Relaxed structures from a DFT study of Ir on Si's site in Si (Fd-3m)

They can include metastable forms and reference structures, such as a clean host or a free molecule. Learned potentials proposed many of the starting structures, and made any amorphous part.

A periodic cell (IrSi53, charge -1), relaxed in r2SCAN:
54
Lattice="8.1665 -8.1665 0 8.1665 0 8.1665 0 -8.1665 8.1665" pbc="T T T"
Si 7.587 -6.265 1.905
Si 1.909 -0.571 1.902
Si 4.767 -3.4 2.015
Si 8.857 -10.174 3.344
Si 6.152 -7.476 3.346
Si 3.411 -4.754 3.4
Si 7.48 -8.851 4.725
Si 4.786 -6.13 4.729
Si 10.208 -6.125 4.729
Si 2.033 -3.383 4.731
Si 7.498 -3.409 4.75
Si 4.752 -0.67 4.745
Si 6.135 -10.2 6.123
Si 11.561 -10.203 6.109
Si 8.844 -7.49 6.099
Si 6.13 -4.771 6.11
Si 8.906 -12.921 6.159
Si 3.422 -7.426 6.154
Si 4.763 -3.403 7.445
Si 7.503 -11.562 7.475
Si 4.775 -8.831 7.473
Si 10.201 -8.842 7.474
Si 7.492 -6.131 7.473
Si 12.918 -6.137 7.477
Si 10.194 -3.412 7.479
Si 2.177 -6.007 7.581
Si 7.398 -0.751 7.682
Ir 8.879 -15.618 8.597
Si 6.154 -12.96 8.818
Si 3.376 -10.178 8.817
Si 11.656 -12.846 8.88
Si 14.202 -10.295 8.879
Si 8.852 -10.202 8.86
Si 6.133 -7.481 8.86
Si 11.559 -7.492 8.86
Si 8.839 -4.772 8.861
Si 10.217 -11.556 10.222
Si 12.907 -8.864 10.223
Si 7.495 -8.838 10.225
Si 4.779 -6.116 10.223
Si 10.2 -6.132 10.224
Si 7.469 -3.422 10.224
Si 11.53 -15.668 11.511
Si 8.831 -12.972 11.51
Si 14.311 -12.957 11.622
Si 6.12 -10.213 11.571
Si 11.54 -10.191 11.623
Si 8.848 -7.485 11.618
Si 12.928 -11.572 12.941
Si 10.197 -8.828 13.009
Si 7.502 -6.139 13.009
Si 11.554 -12.943 14.288
Si 14.298 -15.703 14.35
Si 8.799 -10.191 14.356

A periodic cell (IrSi53, charge -1, atomic moments summing to 0.9 μB), relaxed in r2SCAN:
54
Lattice="8.1665 -8.1665 0 8.1665 0 8.1665 0 -8.1665 8.1665" pbc="T T T"
Si 7.578 -6.221 2.044
Si 4.764 -3.403 2.019
Si 1.952 -0.582 2.044
Si 8.85 -10.191 3.406
Si 6.139 -7.482 3.408
Si 3.407 -4.759 3.402
Si 7.484 -8.849 4.769
Si 4.762 -6.122 4.757
Si 10.215 -6.118 4.774
Si 2.044 -3.405 4.757
Si 7.483 -3.4 4.754
Si 4.766 -0.685 4.753
Si 8.867 -12.94 6.124
Si 6.122 -10.211 6.135
Si 11.577 -10.215 6.126
Si 3.395 -7.464 6.122
Si 8.848 -7.485 6.134
Si 6.117 -4.756 6.126
Si 7.494 -11.582 7.476
Si 10.214 -8.851 7.485
Si 4.752 -8.838 7.475
Si 2.037 -6.137 7.51
Si 7.482 -6.118 7.485
Si 12.944 -6.132 7.476
Si 4.763 -3.403 7.494
Si 10.201 -3.387 7.478
Si 7.485 -0.672 7.503
Ir 8.844 -15.656 8.781
Si 11.565 -12.937 8.82
Si 14.295 -10.202 8.82
Si 6.17 -12.976 8.851
Si 3.359 -10.161 8.85
Si 8.85 -10.217 8.85
Si 6.117 -7.483 8.85
Si 11.578 -7.486 8.851
Si 8.846 -4.753 8.851
Si 10.215 -11.587 10.2
Si 7.487 -8.847 10.201
Si 12.952 -8.847 10.2
Si 4.748 -6.119 10.201
Si 10.209 -6.123 10.203
Si 7.485 -3.379 10.2
Si 11.558 -15.648 11.574
Si 8.851 -12.945 11.572
Si 14.295 -12.927 11.559
Si 6.122 -10.212 11.564
Si 11.571 -10.205 11.559
Si 8.847 -7.486 11.572
Si 12.932 -11.567 12.921
Si 10.213 -8.847 12.928
Si 7.485 -6.12 12.928
Si 14.296 -15.669 14.282
Si 11.576 -12.922 14.304
Si 8.831 -10.2 14.285

A periodic cell (IrSi53, charge +1), relaxed in r2SCAN:
54
Lattice="8.1665 -8.1665 0 8.1665 0 8.1665 0 -8.1665 8.1665" pbc="T T T"
Si 7.484 -6.119 2.036
Si 2.048 -0.683 2.036
Si 4.764 -3.404 2.063
Si 8.823 -10.216 3.403
Si 6.116 -7.504 3.403
Si 3.394 -4.772 3.405
Si 7.491 -8.84 4.763
Si 4.754 -6.116 4.772
Si 10.206 -6.129 4.766
Si 2.051 -3.412 4.774
Si 7.475 -3.393 4.772
Si 4.774 -0.691 4.772
Si 8.818 -12.945 6.133
Si 6.126 -10.204 6.112
Si 11.567 -10.205 6.129
Si 3.389 -7.509 6.132
Si 8.846 -7.484 6.129
Si 6.126 -4.767 6.128
Si 7.49 -11.551 7.475
Si 4.779 -8.842 7.475
Si 10.207 -8.844 7.482
Si 2.006 -6.161 7.519
Si 7.488 -6.123 7.483
Si 12.916 -6.126 7.477
Si 4.764 -3.403 7.469
Si 10.209 -3.418 7.476
Si 7.52 -0.647 7.509
Si 6.118 -12.92 8.808
Si 11.563 -12.936 8.836
Si 3.413 -10.215 8.808
Si 8.849 -10.204 8.847
Si 14.297 -10.201 8.834
Si 6.128 -7.484 8.847
Si 11.566 -7.486 8.847
Si 8.847 -4.765 8.847
Ir 8.843 -15.656 8.896
Si 10.216 -11.565 10.19
Si 7.491 -8.842 10.201
Si 12.932 -8.848 10.189
Si 4.766 -6.119 10.19
Si 10.205 -6.127 10.201
Si 7.481 -3.402 10.189
Si 11.581 -15.628 11.57
Si 8.876 -12.92 11.57
Si 14.286 -12.921 11.557
Si 6.133 -10.199 11.569
Si 11.579 -10.211 11.556
Si 8.848 -7.485 11.567
Si 12.932 -11.566 12.921
Si 10.217 -8.849 12.906
Si 7.481 -6.119 12.907
Si 14.303 -15.623 14.295
Si 11.572 -12.93 14.279
Si 8.882 -10.196 14.294

A periodic cell (IrSi53, charge -3), relaxed in r2SCAN:
54
Lattice="8.1665 -8.1665 0 8.1665 0 8.1665 0 -8.1665 8.1665" pbc="T T T"
Si 7.659 -6.312 1.986
Si 4.763 -3.403 1.992
Si 1.866 -0.493 1.986
Si 8.87 -10.154 3.381
Si 6.172 -7.465 3.386
Si 3.414 -4.752 3.406
Si 4.776 -6.128 4.736
Si 2.036 -3.389 4.735
Si 7.49 -3.411 4.731
Si 4.756 -0.679 4.733
Si 7.482 -8.852 4.757
Si 10.215 -6.118 4.761
Si 8.917 -12.933 6.13
Si 6.128 -10.207 6.15
Si 11.583 -10.221 6.121
Si 8.846 -7.485 6.133
Si 3.405 -7.417 6.127
Si 6.112 -4.75 6.12
Si 7.504 -11.595 7.477
Si 10.22 -8.86 7.478
Si 4.742 -8.829 7.475
Si 2.105 -6.074 7.521
Si 7.475 -6.109 7.48
Si 12.95 -6.142 7.475
Si 4.768 -3.399 7.505
Si 10.192 -3.377 7.478
Si 7.435 -0.716 7.533
Ir 8.854 -15.644 8.627
Si 11.593 -12.909 8.839
Si 14.275 -10.219 8.837
Si 6.198 -13.009 8.863
Si 8.855 -10.221 8.857
Si 3.328 -10.13 8.865
Si 6.115 -7.479 8.857
Si 11.58 -7.496 8.858
Si 8.838 -4.749 8.86
Si 10.218 -11.591 10.222
Si 12.951 -8.855 10.225
Si 7.488 -8.848 10.207
Si 4.747 -6.113 10.222
Si 10.207 -6.125 10.21
Si 7.478 -3.377 10.223
Si 11.525 -15.667 11.554
Si 8.829 -12.983 11.55
Si 14.311 -12.947 11.591
Si 6.113 -10.22 11.568
Si 11.549 -10.192 11.591
Si 8.846 -7.487 11.594
Si 12.931 -11.569 12.938
Si 10.203 -8.841 12.977
Si 7.492 -6.131 12.976
Si 14.287 -15.719 14.293
Si 11.567 -12.929 14.317
Si 8.78 -10.206 14.298

A periodic cell (IrSi53, charge -2, atomic moments summing to 0.4 μB), relaxed in r2SCAN:
54
Lattice="8.1665 -8.1665 0 8.1665 0 8.1665 0 -8.1665 8.1665" pbc="T T T"
Si 7.626 -6.284 1.953
Si 4.76 -3.396 2.001
Si 1.883 -0.519 1.953
Si 8.861 -10.16 3.366
Si 6.158 -7.465 3.369
Si 3.41 -4.748 3.401
Si 7.478 -8.846 4.746
Si 4.781 -6.122 4.734
Si 10.209 -6.115 4.749
Si 2.033 -3.378 4.734
Si 7.488 -3.41 4.741
Si 4.747 -0.671 4.74
Si 8.905 -12.914 6.14
Si 6.127 -10.199 6.138
Si 11.571 -10.209 6.12
Si 8.843 -7.482 6.12
Si 3.416 -7.42 6.137
Si 6.116 -4.753 6.122
Si 7.497 -11.575 7.478
Si 4.754 -8.827 7.477
Si 10.207 -8.845 7.482
Si 7.481 -6.117 7.483
Si 12.931 -6.132 7.478
Si 2.131 -6.04 7.535
Si 4.762 -3.394 7.488
Si 10.191 -3.388 7.481
Si 7.415 -0.726 7.58
Ir 8.859 -15.629 8.612
Si 6.175 -12.982 8.846
Si 3.344 -10.145 8.846
Si 11.611 -12.883 8.85
Si 8.849 -10.209 8.86
Si 14.247 -10.24 8.852
Si 6.118 -7.475 8.86
Si 11.568 -7.487 8.861
Si 8.836 -4.753 8.862
Si 10.217 -11.57 10.221
Si 12.928 -8.855 10.224
Si 7.487 -8.839 10.216
Si 4.757 -6.107 10.222
Si 10.2 -6.123 10.217
Si 7.469 -3.391 10.223
Si 11.527 -15.662 11.538
Si 8.828 -12.968 11.534
Si 14.306 -12.943 11.605
Si 6.111 -10.213 11.568
Si 11.544 -10.187 11.606
Si 8.842 -7.48 11.605
Si 12.926 -11.565 12.941
Si 10.196 -8.829 12.991
Si 7.493 -6.128 12.992
Si 14.28 -15.701 14.314
Si 11.557 -12.93 14.305
Si 8.788 -10.203 14.319

A periodic cell (IrSi127, charge -1), relaxed in r2SCAN:
128
Lattice="10.8887 -10.8887 0 10.8887 0 10.8887 0 -10.8887 10.8887" pbc="T T T"
Si 10.302 -8.981 1.927
Si 1.915 -0.577 1.925
Si 7.505 -6.142 2.031
Si 4.747 -3.383 2.03
Si 11.569 -12.901 3.357
Si 8.869 -10.208 3.36
Si 6.13 -7.486 3.399
Si 3.403 -4.757 3.398
Si 10.198 -11.577 4.742
Si 7.501 -8.857 4.737
Si 12.935 -8.843 4.74
Si 10.222 -6.143 4.733
Si 2.031 -3.386 4.735
Si 4.747 -0.666 4.734
Si 4.764 -6.124 4.758
Si 7.49 -3.399 4.76
Si 11.58 -15.643 6.12
Si 8.851 -12.927 6.127
Si 14.285 -12.923 6.1
Si 6.135 -10.196 6.119
Si 11.567 -10.21 6.098
Si 3.407 -7.482 6.13
Si 8.854 -7.492 6.101
Si 6.126 -4.762 6.117
Si 10.21 -14.293 7.482
Si 7.486 -11.566 7.481
Si 12.926 -11.565 7.468
Si 10.212 -8.851 7.468
Si 4.777 -8.84 7.484
Si 15.651 -8.847 7.482
Si 2.048 -6.116 7.488
Si 7.496 -6.131 7.467
Si 12.93 -6.124 7.483
Si 4.757 -3.393 7.466
Si 10.207 -3.397 7.502
Si 7.487 -0.682 7.498
Si 14.299 -15.639 8.846
Si 11.571 -12.926 8.841
Si 17.004 -12.936 8.847
Si 8.853 -10.206 8.841
Si 14.286 -10.211 8.841
Si 6.139 -7.478 8.846
Si 11.566 -7.491 8.841
Si 8.841 -4.772 8.847
Si 11.614 -18.373 8.884
Si 8.855 -15.653 8.854
Si 6.127 -12.923 8.853
Si 3.414 -10.164 8.878
Si 10.22 -17.016 10.206
Si 7.494 -14.285 10.209
Si 12.928 -14.286 10.208
Si 4.766 -11.557 10.205
Si 10.21 -11.567 10.207
Si 15.649 -11.566 10.208
Si 18.37 -8.854 10.206
Si 7.493 -8.849 10.208
Si 12.929 -8.848 10.207
Si 4.812 -6.076 10.197
Si 10.211 -6.127 10.207
Si 15.646 -6.129 10.211
Si 7.446 -3.442 10.2
Si 12.922 -3.403 10.207
Si 2.171 -8.733 10.296
Si 10.12 -0.755 10.378
Ir 11.594 -21.068 11.346
Si 8.883 -18.414 11.555
Si 14.392 -18.276 11.577
Si 6.126 -15.651 11.562
Si 11.576 -15.653 11.576
Si 17.017 -15.648 11.57
Si 19.64 -13.023 11.589
Si 3.365 -12.891 11.554
Si 8.853 -12.925 11.58
Si 14.29 -12.929 11.574
Si 6.126 -10.201 11.575
Si 11.569 -10.208 11.575
Si 17.013 -10.215 11.577
Si 8.85 -7.486 11.573
Si 14.286 -7.49 11.579
Si 11.561 -4.762 11.577
Si 12.945 -17.009 12.933
Si 10.216 -14.29 12.935
Si 15.65 -14.293 12.934
Si 7.488 -11.562 12.935
Si 12.93 -11.568 12.938
Si 18.359 -11.587 12.942
Si 15.651 -8.853 12.935
Si 4.772 -8.832 12.934
Si 10.21 -8.847 12.938
Si 7.485 -6.125 12.934
Si 12.923 -6.124 12.934
Si 10.19 -3.414 12.941
Si 14.252 -21.099 14.234
Si 11.566 -18.419 14.232
Si 17.023 -18.376 14.307
Si 8.848 -15.657 14.288
Si 19.735 -15.668 14.31
Si 14.289 -15.645 14.306
Si 6.121 -12.929 14.288
Si 11.57 -12.927 14.307
Si 16.996 -12.932 14.31
Si 8.851 -10.207 14.307
Si 14.289 -10.208 14.307
Si 11.569 -7.487 14.307
Si 15.654 -17.012 15.662
Si 12.934 -14.282 15.673
Si 18.373 -14.293 15.661
Si 10.216 -11.562 15.671
Si 15.643 -11.569 15.676
Si 12.925 -8.851 15.67
Si 7.495 -8.844 15.673
Si 10.207 -6.134 15.676
Si 17.008 -21.103 17.013
Si 14.285 -18.38 17.011
Si 11.563 -15.656 17.013
Si 17.014 -15.652 17.028
Si 8.847 -12.93 17.023
Si 19.754 -18.394 17.056
Si 14.273 -12.912 17.056
Si 11.57 -10.207 17.053
Si 18.378 -17.017 18.387
Si 15.649 -14.288 18.387
Si 12.919 -11.551 18.44
Si 10.224 -8.86 18.441
Si 17.009 -18.38 19.742
Si 14.285 -15.654 19.743
Si 19.748 -21.133 19.794
Si 11.533 -12.909 19.8

A periodic cell (IrSi127, atomic moments summing to 0.4 μB), relaxed in r2SCAN:
128
Lattice="10.8887 -10.8887 0 10.8887 0 10.8887 0 -10.8887 10.8887" pbc="T T T"
Si 10.254 -8.914 1.988
Si 7.496 -6.134 2.039
Si 4.755 -3.393 2.039
Si 1.978 -0.631 1.987
Si 11.558 -12.92 3.38
Si 8.855 -10.219 3.382
Si 6.127 -7.487 3.399
Si 3.403 -4.763 3.399
Si 7.491 -8.85 4.75
Si 10.21 -6.133 4.746
Si 2.04 -3.397 4.749
Si 4.756 -0.678 4.746
Si 10.205 -11.572 4.756
Si 12.932 -8.847 4.756
Si 4.764 -6.125 4.76
Si 7.488 -3.401 4.761
Si 11.57 -15.65 6.121
Si 8.848 -12.93 6.123
Si 14.29 -12.929 6.112
Si 6.128 -10.207 6.121
Si 11.568 -10.21 6.115
Si 3.404 -7.485 6.127
Si 8.848 -7.488 6.112
Si 6.126 -4.763 6.118
Si 10.209 -14.291 7.481
Si 7.487 -11.569 7.481
Si 12.931 -11.57 7.474
Si 4.768 -8.843 7.485
Si 10.208 -8.847 7.475
Si 15.651 -8.847 7.481
Si 2.046 -6.123 7.486
Si 7.488 -6.126 7.476
Si 12.931 -6.127 7.481
Si 4.763 -3.4 7.476
Si 10.206 -3.398 7.493
Si 7.489 -0.683 7.491
Si 8.848 -15.651 8.846
Si 14.295 -15.649 8.845
Si 6.128 -12.929 8.845
Si 11.57 -12.928 8.841
Si 17.012 -12.933 8.846
Si 8.85 -10.207 8.841
Si 14.288 -10.21 8.841
Si 6.129 -7.483 8.845
Si 11.568 -7.489 8.842
Si 8.844 -4.766 8.846
Si 11.576 -18.376 8.864
Si 3.406 -10.201 8.861
Si 10.214 -17.007 10.205
Si 7.491 -14.287 10.205
Si 12.931 -14.288 10.203
Si 4.772 -11.564 10.204
Si 10.209 -11.569 10.204
Si 15.65 -11.57 10.202
Si 18.365 -8.85 10.205
Si 7.49 -8.846 10.203
Si 12.93 -8.848 10.204
Si 4.786 -6.103 10.201
Si 10.208 -6.127 10.203
Si 15.649 -6.129 10.206
Si 7.468 -3.421 10.203
Si 12.927 -3.412 10.205
Si 2.094 -8.801 10.252
Si 10.173 -0.711 10.288
Ir 11.581 -21.085 11.477
Si 8.866 -18.395 11.547
Si 3.383 -12.911 11.547
Si 14.336 -18.332 11.571
Si 6.125 -15.652 11.557
Si 17.015 -15.651 11.566
Si 11.574 -15.649 11.57
Si 19.694 -12.971 11.578
Si 8.85 -12.928 11.572
Si 14.291 -12.929 11.569
Si 6.13 -10.204 11.57
Si 11.569 -10.209 11.569
Si 17.008 -10.213 11.57
Si 8.849 -7.487 11.569
Si 14.289 -7.489 11.571
Si 11.564 -4.768 11.571
Si 12.94 -17.007 12.925
Si 10.211 -14.29 12.928
Si 15.653 -14.293 12.927
Si 7.488 -11.567 12.929
Si 12.93 -11.569 12.931
Si 18.364 -11.578 12.93
Si 4.772 -8.838 12.926
Si 10.209 -8.848 12.931
Si 15.652 -8.849 12.929
Si 7.485 -6.125 12.927
Si 12.929 -6.125 12.929
Si 10.199 -3.412 12.929
Si 14.275 -21.086 14.261
Si 11.581 -18.394 14.26
Si 17.02 -18.374 14.296
Si 8.848 -15.653 14.287
Si 19.734 -15.661 14.297
Si 14.292 -15.648 14.296
Si 6.125 -12.929 14.287
Si 11.569 -12.929 14.295
Si 17.005 -12.932 14.297
Si 8.849 -10.209 14.295
Si 14.29 -10.208 14.294
Si 11.57 -7.487 14.295
Si 15.653 -17.014 15.652
Si 12.931 -14.286 15.657
Si 18.374 -14.292 15.651
Si 10.21 -11.567 15.657
Si 15.648 -11.568 15.659
Si 7.491 -8.847 15.657
Si 12.93 -8.848 15.655
Si 10.209 -6.13 15.659
Si 17.011 -21.096 17.011
Si 14.29 -18.377 17.01
Si 19.742 -18.382 17.028
Si 11.571 -15.654 17.011
Si 17.014 -15.653 17.015
Si 8.848 -12.93 17.017
Si 14.285 -12.924 17.028
Si 11.57 -10.207 17.023
Si 18.375 -17.015 18.376
Si 15.652 -14.291 18.376
Si 12.926 -11.56 18.394
Si 10.216 -8.853 18.394
Si 17.01 -18.376 19.734
Si 14.291 -15.656 19.734
Si 19.744 -21.099 19.762
Si 11.569 -12.919 19.764

A periodic cell (IrSi127, charge -1), relaxed in r2SCAN:
128
Lattice="10.8887 -10.8887 0 10.8887 0 10.8887 0 -10.8887 10.8887" pbc="T T T"
Si 10.251 -9.013 2.015
Si 7.504 -6.142 2.035
Si 4.744 -3.38 2.033
Si 1.869 -0.622 1.989
Si 11.557 -12.932 3.411
Si 8.834 -10.221 3.422
Si 6.131 -7.487 3.4
Si 3.401 -4.753 3.4
Si 10.216 -6.142 4.749
Si 4.743 -0.668 4.744
Si 10.192 -11.585 4.778
Si 7.489 -8.847 4.765
Si 12.925 -8.85 4.76
Si 4.771 -6.116 4.752
Si 2.038 -3.392 4.758
Si 7.486 -3.398 4.762
Si 11.573 -15.636 6.11
Si 8.837 -12.943 6.141
Si 14.29 -12.923 6.12
Si 6.138 -10.209 6.112
Si 11.563 -10.214 6.122
Si 3.414 -7.477 6.115
Si 8.852 -7.485 6.123
Si 6.127 -4.758 6.124
Si 10.204 -14.304 7.492
Si 7.478 -11.574 7.493
Si 12.925 -11.57 7.487
Si 10.209 -8.851 7.487
Si 4.799 -8.838 7.455
Si 15.65 -8.849 7.487
Si 2.053 -6.092 7.454
Si 7.499 -6.114 7.482
Si 12.927 -6.124 7.487
Si 4.771 -3.387 7.483
Si 10.219 -3.38 7.503
Si 7.508 -0.666 7.506
Si 11.599 -18.338 8.81
Si 14.302 -15.643 8.84
Si 11.568 -12.939 8.848
Si 3.447 -10.184 8.808
Si 8.844 -10.21 8.849
Si 14.291 -10.213 8.85
Si 6.137 -7.476 8.84
Si 8.851 -15.672 8.861
Si 6.114 -12.93 8.859
Si 17.025 -12.921 8.85
Si 11.564 -7.484 8.851
Si 8.854 -4.75 8.85
Si 2.142 -8.757 10.1
Si 10.22 -17.042 10.212
Si 7.485 -14.298 10.207
Si 12.931 -14.298 10.21
Si 4.746 -11.561 10.209
Si 10.208 -11.573 10.207
Si 15.653 -11.571 10.214
Si 18.384 -8.851 10.217
Si 7.485 -8.846 10.209
Si 12.927 -8.85 10.208
Si 4.794 -6.098 10.204
Si 10.207 -6.12 10.214
Si 15.65 -6.126 10.211
Si 7.493 -3.393 10.214
Si 12.927 -3.391 10.214
Si 10.265 -0.633 10.37
Ir 11.673 -20.966 11.454
Si 14.321 -18.347 11.544
Si 8.891 -18.429 11.588
Si 6.122 -15.653 11.573
Si 11.569 -15.665 11.569
Si 17.027 -15.638 11.568
Si 3.349 -12.881 11.582
Si 8.846 -12.935 11.57
Si 14.289 -12.935 11.574
Si 19.731 -12.932 11.588
Si 6.118 -10.208 11.569
Si 11.567 -10.211 11.573
Si 17.016 -10.213 11.577
Si 8.846 -7.486 11.573
Si 14.287 -7.488 11.573
Si 11.566 -4.757 11.576
Si 12.926 -17.04 12.92
Si 10.209 -14.299 12.929
Si 15.646 -14.302 12.935
Si 7.483 -11.57 12.928
Si 12.928 -11.573 12.936
Si 18.364 -11.582 12.948
Si 4.743 -8.849 12.92
Si 10.208 -8.848 12.935
Si 15.652 -8.849 12.932
Si 7.479 -6.129 12.934
Si 12.929 -6.121 12.932
Si 10.197 -3.409 12.946
Si 14.237 -21.104 14.249
Si 11.556 -18.424 14.257
Si 17.003 -18.388 14.288
Si 8.848 -15.659 14.294
Si 14.277 -15.669 14.289
Si 19.731 -15.665 14.3
Si 6.116 -12.925 14.291
Si 11.564 -12.935 14.296
Si 16.997 -12.939 14.301
Si 8.845 -10.212 14.295
Si 14.29 -10.209 14.296
Si 11.569 -7.484 14.296
Si 15.647 -17.022 15.652
Si 12.931 -14.294 15.656
Si 18.367 -14.301 15.658
Si 10.211 -11.566 15.66
Si 15.645 -11.573 15.662
Si 7.487 -8.845 15.656
Si 12.932 -8.846 15.656
Si 10.206 -6.129 15.663
Si 17.013 -21.098 17.014
Si 14.284 -18.38 17.014
Si 19.74 -18.383 17.03
Si 11.565 -15.651 17.015
Si 17.006 -15.661 17.02
Si 8.848 -12.927 17.021
Si 14.281 -12.929 17.029
Si 11.573 -10.205 17.025
Si 18.37 -17.022 18.384
Si 15.647 -14.296 18.383
Si 12.932 -11.558 18.396
Si 10.22 -8.846 18.397
Si 17.013 -18.385 19.748
Si 14.281 -15.652 19.746
Si 19.781 -21.104 19.79
Si 11.562 -12.887 19.785

A periodic cell (IrSi127, charge +1), relaxed in r2SCAN:
128
Lattice="10.8887 -10.8887 0 10.8887 0 10.8887 0 -10.8887 10.8887" pbc="T T T"
Si 10.226 -8.865 2.024
Si 7.487 -6.125 2.047
Si 4.765 -3.403 2.047
Si 2.026 -0.665 2.027
Si 11.554 -12.93 3.4
Si 8.848 -10.222 3.399
Si 6.122 -7.488 3.396
Si 3.4 -4.767 3.395
Si 10.208 -11.568 4.766
Si 7.484 -8.838 4.762
Si 12.93 -8.846 4.765
Si 4.766 -6.123 4.761
Si 10.201 -6.122 4.761
Si 2.051 -3.406 4.762
Si 7.486 -3.404 4.762
Si 4.767 -0.69 4.762
Si 11.562 -15.654 6.123
Si 8.845 -12.932 6.121
Si 14.287 -12.925 6.124
Si 6.123 -10.214 6.123
Si 11.569 -10.208 6.121
Si 3.4 -7.489 6.117
Si 8.852 -7.49 6.123
Si 6.125 -4.764 6.122
Si 10.207 -14.29 7.483
Si 7.486 -11.57 7.483
Si 12.927 -11.565 7.486
Si 4.763 -8.837 7.484
Si 10.212 -8.85 7.486
Si 15.652 -8.845 7.482
Si 2.052 -6.126 7.484
Si 7.487 -6.125 7.48
Si 12.931 -6.124 7.482
Si 4.764 -3.403 7.48
Si 10.199 -3.401 7.484
Si 7.487 -0.69 7.484
Si 11.551 -18.375 8.845
Si 8.844 -15.651 8.84
Si 14.288 -15.647 8.847
Si 6.126 -12.932 8.841
Si 11.567 -12.93 8.843
Si 17.008 -12.926 8.847
Si 3.401 -10.225 8.845
Si 8.847 -10.209 8.843
Si 14.292 -10.205 8.843
Si 6.13 -7.488 8.846
Si 11.572 -7.485 8.842
Si 8.851 -4.768 8.847
Si 10.205 -17.008 10.206
Si 7.485 -14.292 10.204
Si 12.926 -14.289 10.208
Si 4.769 -11.571 10.205
Si 10.209 -11.568 10.205
Si 15.65 -11.564 10.208
Si 2.029 -8.859 10.221
Si 7.489 -8.851 10.208
Si 12.93 -8.847 10.205
Si 18.37 -8.844 10.205
Si 4.764 -6.125 10.195
Si 10.213 -6.128 10.207
Si 15.653 -6.124 10.203
Si 7.486 -3.403 10.195
Si 12.932 -3.407 10.204
Si 10.221 -0.667 10.222
Ir 11.573 -21.098 11.562
Si 8.851 -18.378 11.553
Si 14.292 -18.373 11.587
Si 6.125 -15.652 11.56
Si 11.566 -15.651 11.567
Si 17.013 -15.652 11.573
Si 3.4 -12.927 11.552
Si 8.847 -12.93 11.562
Si 14.291 -12.93 11.566
Si 19.735 -12.931 11.586
Si 6.126 -10.211 11.566
Si 11.57 -10.208 11.565
Si 17.012 -10.204 11.565
Si 8.847 -7.486 11.565
Si 14.292 -7.485 11.562
Si 11.573 -4.765 11.565
Si 12.927 -17.007 12.929
Si 10.209 -14.286 12.926
Si 15.651 -14.29 12.928
Si 7.491 -11.568 12.925
Si 12.931 -11.569 12.925
Si 18.368 -11.566 12.927
Si 4.771 -8.849 12.928
Si 10.209 -8.847 12.925
Si 15.648 -8.848 12.925
Si 7.488 -6.127 12.928
Si 12.93 -6.129 12.925
Si 10.211 -3.41 12.927
Si 14.291 -21.081 14.289
Si 11.583 -18.375 14.287
Si 17.014 -18.372 14.289
Si 14.293 -15.651 14.289
Si 19.734 -15.652 14.289
Si 8.85 -15.649 14.285
Si 6.129 -12.928 14.285
Si 11.572 -12.929 14.287
Si 17.014 -12.931 14.288
Si 8.848 -10.206 14.287
Si 14.291 -10.21 14.288
Si 11.567 -7.487 14.287
Si 15.653 -17.013 15.648
Si 12.931 -14.291 15.648
Si 18.375 -14.291 15.648
Si 10.21 -11.567 15.645
Si 15.652 -11.57 15.648
Si 7.487 -8.846 15.647
Si 12.928 -8.85 15.646
Si 10.208 -6.125 15.647
Si 17.015 -21.089 17.011
Si 14.293 -18.372 17.01
Si 19.734 -18.372 17.008
Si 11.575 -15.65 17.011
Si 17.014 -15.652 17.009
Si 8.851 -12.927 17.007
Si 14.293 -12.931 17.008
Si 11.569 -10.209 17.008
Si 18.375 -17.014 18.37
Si 15.652 -14.291 18.37
Si 12.931 -11.57 18.366
Si 10.208 -8.846 18.365
Si 19.737 -21.079 19.734
Si 17.013 -18.372 19.729
Si 14.293 -15.653 19.729
Si 11.585 -12.928 19.734
